Computed properties of Ca3PdIn3Ge2 (P-62m)

The starting structure is a calculated one from the Open Quantum Materials Database.

Method
Our DFT code relaxed the cell in r2SCAN, with our DFT code's soft PAW datasets, plane waves to 500 eV, Gaussian smearing of 0.1 eV. A copy was also relaxed with PBEsol (our DFT code) and the machine-learned potential PET-OMat-S.

Computing times, on virtual CPUs of a shared AMD EPYC server
Method | k-points | One run
r2SCAN (our DFT code) | 5×5×7 | 68 s on 1 CPU
r2SCAN (VASP) | 5×5×7 | not given
PBEsol (our DFT code) | 5×5×7 | 39 s on 1 CPU
r2SCAN+SOC (our DFT code) | 5×5×7 | 1.7 min on 2 CPUs
HSE06 (our DFT code) | 5×5×7 | 2.4 min on 6 CPUs
PET-OMat-S | n/a | under 1 s on 1 CPU
One run is the wall time to compute the 9-atom cell from scratch, at fixed geometry with those k-points, plus any analysis of its bands, orbitals and charges, which differs between methods.

The density of states is a broadened average over interpolated bands, and can be 20% or more from the value at the Fermi level itself.

Structure
The crystal is hexagonal (P-62m). Its primitive cell in extended XYZ format, in Å:
9
Lattice="7.3498 0 0 -3.6749 6.3651 0 0 0 4.4209" pbc="T T T"
Ca -2.14 3.707 0
Ca 4.281 0 0
Ca 1.534 2.658 0
Ge 3.675 2.122 2.21
Ge 0 4.243 2.21
Pd 0 0 0
In -0.899 1.556 2.21
In 1.797 0 2.21
In 2.776 4.809 2.21

Properties
Property | Method and value
Formation energy (eV/atom) | r2SCAN gives −0.712, PBEsol gives −0.657, PET-OMat-S gives −0.610
Volume per atom (Å³) | r2SCAN gives 22.98, PBEsol gives 22.39, PET-OMat-S gives 23.85
Bulk modulus (GPa) | PBEsol gives 62, PET-OMat-S gives 53
Density of states at E_F (states/eV per atom) | r2SCAN gives 0.25, PBEsol gives 0.26
Shear modulus (GPa) | PBEsol gives 40, PET-OMat-S gives 31
Debye temperature from elasticity (K) | PBEsol gives 306, PET-OMat-S gives 273
Highest phonon at Γ (cm⁻¹) | PBEsol gives 206, PET-OMat-S gives 197

It has no band gap in r2SCAN. It has none in HSE06 either.

Stability
At 0 K, PBEsol finds no imaginary vibration at the zone centre.